Crystal record: ErZrBi (P4/nmm)

ErZrBi was built from ScZrBi (P4/nmm) by replacing Sc by Er.

Method
The geometry is from PBEsol (our DFT code, 420 eV cutoff) under symmetry constraints. Values from the hybrid HSE06 (our DFT code) and the machine-learned potential PET-OMat-S follow a separate relaxation.

Computing times, on virtual CPUs of a shared AMD EPYC server
Method | k-points | One run
PBEsol (our DFT code) | 9×9×5 | 2.2 min on 1 CPU
r2SCAN (our DFT code) | 9×9×5 | 1.9 min on 2 CPUs
HSE06 (our DFT code) | 7×7×4 | 3.4 min on 16 CPUs
PET-OMat-S | n/a | under 1 s on 1 CPU
One run is the wall time to compute the 6-atom cell from scratch, at fixed geometry with those k-points, plus any analysis of its bands, orbitals and charges, which differs between methods.

PBEsol: Without U the 4f levels lie too near the Fermi level. HSE06: An open 4f shell can settle in one of several states, which need not be the lowest. HSE06 tends to make a metal's bands too wide and its moments too large, so a GGA is often nearer to measurement. The density of states is a broadened average over interpolated bands, and can be 20% or more from the value at the Fermi level itself. Bulk ErZrBi was computed with parallel spins. At its relaxed geometry under PBEsol, the lower of two antiparallel starts ends within 15 meV per magnetic atom, so the true order is left open.

Properties
Formation energy (eV/atom): PBEsol gives −0.640, PET-OMat-S gives −0.507
Spin moment per atom (μB): PBEsol gives 0.81, HSE06 gives 0.75
Volume per atom (Å³): PBEsol gives 26.40, HSE06 gives 28.05, PET-OMat-S gives 26.54
Bulk modulus (GPa): PET-OMat-S gives 70
Density of states at E_F (states/eV per atom): PBEsol gives 3.04, HSE06 gives 1.28

It has no band gap in PBEsol, and the states at the Fermi level are mainly Er f. It has none in HSE06 either. With 12×12×6 k-points in place of 9×9×5, PBEsol gives a density of states at E_F of 3.33 states/eV per atom. All-electron LDA (VWN) in the program FLEUR disagrees on the density of states at E_F, giving 5.02 states/eV per atom.

Stability
At 0 K, PET-OMat-S finds no imaginary vibration in a supercell of 24 atoms.

Structure
Tetragonal, P4/nmm (No. 129, origin choice 1), with a = 4.409 Å, c = 8.150 Å
Er 2c (1/2, 0, 0.334)
Zr 2a (0, 0, 0)
Bi 2c (0, 1/2, 0.269)